Relaxed structures: MnTe

One point defect at a time was put into MnTe: Mn-on-Te antisite; N interstitial. The perfect cell has 32 atoms. Its lattice was held, and the atoms relaxed.

A neutral Mn-on-Te antisite in MnTe (Cmc21), 32-atom cell, spin-polarized, relaxed in PBEsol:
32
Lattice="0 -7.3797 -7.1829 0 -7.3797 7.1829 -8.7527 0 7.1829" pbc="T T T"
Mn 0 -7.208 -5.839
Te -2.086 -8.404 -4.389
Mn -1.592 -5.645 -4.06
Mn 0 -9.821 -3.324
Te -2.122 -5.99 -1.156
Te 0 -2.447 -0.975
Te -4.363 -9.713 -0.829
Te 0 -9.891 -0.632
Mn -6.621 -8.566 0.093
Mn -2.152 -8.395 0.073
Mn -4.304 -4.902 0.058
Mn 0 -4.915 0.111
Mn 0 -12.126 0.972
Te -4.342 -12.319 2.78
Te -2.048 -8.679 2.788
Te -6.667 -8.404 2.794
Te -4.411 -4.939 2.78
Te 0 -4.921 2.831
Mn -7.161 -5.645 3.123
Mn 0 -10.547 3.467
Mn -4.359 -9.761 3.635
Mn -4.394 -2.382 3.635
Mn -2.188 -6.167 3.84
Te -6.631 -5.99 6.027
Te -4.39 -9.713 6.354
Te -6.764 -13.355 6.619
Te -1.989 -5.976 6.619
Mn -4.449 -4.902 7.241
Mn -2.132 -8.566 7.276
Mn -6.6 -8.395 7.255
Te -6.705 -8.679 9.971
Mn -6.564 -6.167 11.023

A neutral N interstitial in MnTe (Cmc21), 32-atom cell, spin-polarized, relaxed in PBEsol:
33
Lattice="0 -7.3797 -7.1829 0 -7.3797 7.1829 -8.7527 0 7.1829" pbc="T T T"
Te -2.188 -8.208 -4.259
Mn -2.188 -5.52 -3.48
Te -4.42 -9.805 -0.966
Te -2.188 -6.132 -0.864
Te -0.047 -2.413 -0.848
Mn -2.188 -8.66 -0.06
Mn -4.347 -4.889 0.115
Mn -0.029 -4.889 0.115
Mn -6.572 -8.715 0.209
Te -4.596 -12.5 2.597
Te -2.188 -8.358 2.594
Te -8.533 -5.12 2.597
Te -4.395 -4.783 2.789
Te -6.122 -8.855 2.873
Mn -8.632 -9.57 3.524
Mn -4.497 -2.19 3.524
Mn -3.739 -10.211 3.692
Mn -0.637 -10.211 3.692
Mn -6.396 -6.32 3.723
Mn -2.188 -5.94 3.739
N -2.188 -11.113 4.006
Te -8.709 -9.805 6.217
Te -4.329 -9.793 6.335
Te -6.499 -13.599 6.385
Te -6.63 -6.22 6.385
Te -2.188 -6.19 6.382
Mn -8.711 -12.305 7.116
Mn -4.418 -4.925 7.116
Mn -6.557 -8.715 7.392
Mn -2.188 -8.646 7.478
Te -8.734 -4.783 9.972
Te -7.007 -8.855 10.056
Mn -6.733 -6.32 10.906
